Relaxed structures: Cu2HgSiTe4

In Cu2HgSiTe4, a fraction x of the Cu atoms was replaced by Ag. Every composition used one cell of 8 atoms with 2 of these sites, and the atoms and the lattice relaxed.

Cu2HgSiTe4 (I-42m), relaxed in LDA (ABINIT):
{"group": "I-42m", "cell": {"a": 6.03, "c": 11.673}, "sites": [["Cu", "4d", 0, 0.5, 0.25], ["Hg", "2a", 0, 0, 0], ["Si", "2b", 0, 0, 0.5], ["Te", "8i", 0.2316, 0.2316, 0.6368]]}

Cu2HgSiTe4 (I-42m), relaxed in vdW-DF-cx (SIESTA):
{"group": "I-42m", "cell": {"a": 6.142, "c": 11.778}, "sites": [["Cu", "4d", 0, 0.5, 0.25], ["Hg", "2a", 0, 0, 0], ["Si", "2b", 0, 0, 0.5], ["Te", "8i", 0.2323, 0.2323, 0.6363]]}

CuAgHgSiTe4 (I-4), relaxed in r2SCAN (VASP):
{"group": "I-4", "cell": {"a": 6.277, "c": 12.062}, "sites": [["Ag", "2d", 0, 0.5, 0.75], ["Cu", "2c", 0, 0.5, 0.25], ["Hg", "2a", 0, 0, 0], ["Si", "2b", 0, 0, 0.5], ["Te", "8g", 0.2139, 0.7596, 0.3708]]}

CuAgHgSiTe4 (I-4), relaxed in PBEsol (VASP):
{"group": "I-4", "cell": {"a": 6.224, "c": 11.944}, "sites": [["Ag", "2d", 0, 0.5, 0.75], ["Cu", "2c", 0, 0.5, 0.25], ["Hg", "2a", 0, 0, 0], ["Si", "2b", 0, 0, 0.5], ["Te", "8g", 0.2168, 0.7582, 0.3693]]}

CuAgHgSiTe4 (I-4), relaxed in LDA (ABINIT):
{"group": "I-4", "cell": {"a": 6.156, "c": 11.832}, "sites": [["Ag", "2d", 0, 0.5, 0.75], ["Cu", "2c", 0, 0.5, 0.25], ["Hg", "2a", 0, 0, 0], ["Si", "2b", 0, 0, 0.5], ["Te", "8g", 0.2178, 0.7569, 0.369]]}

CuAgHgSiTe4 (I-4), relaxed in vdW-DF-cx (SIESTA):
{"group": "I-4", "cell": {"a": 6.253, "c": 11.981}, "sites": [["Ag", "2d", 0, 0.5, 0.75], ["Cu", "2c", 0, 0.5, 0.25], ["Hg", "2a", 0, 0, 0], ["Si", "2b", 0, 0, 0.5], ["Te", "8g", 0.2185, 0.7567, 0.3696]]}

Ag2HgSiTe4 (I-42m), relaxed in vdW-DF-cx (SIESTA):
{"group": "I-42m", "cell": {"a": 6.266, "c": 12.589}, "sites": [["Ag", "4d", 0, 0.5, 0.25], ["Hg", "2a", 0, 0, 0], ["Si", "2b", 0, 0, 0.5], ["Te", "8i", 0.2302, 0.2302, 0.6234]]}
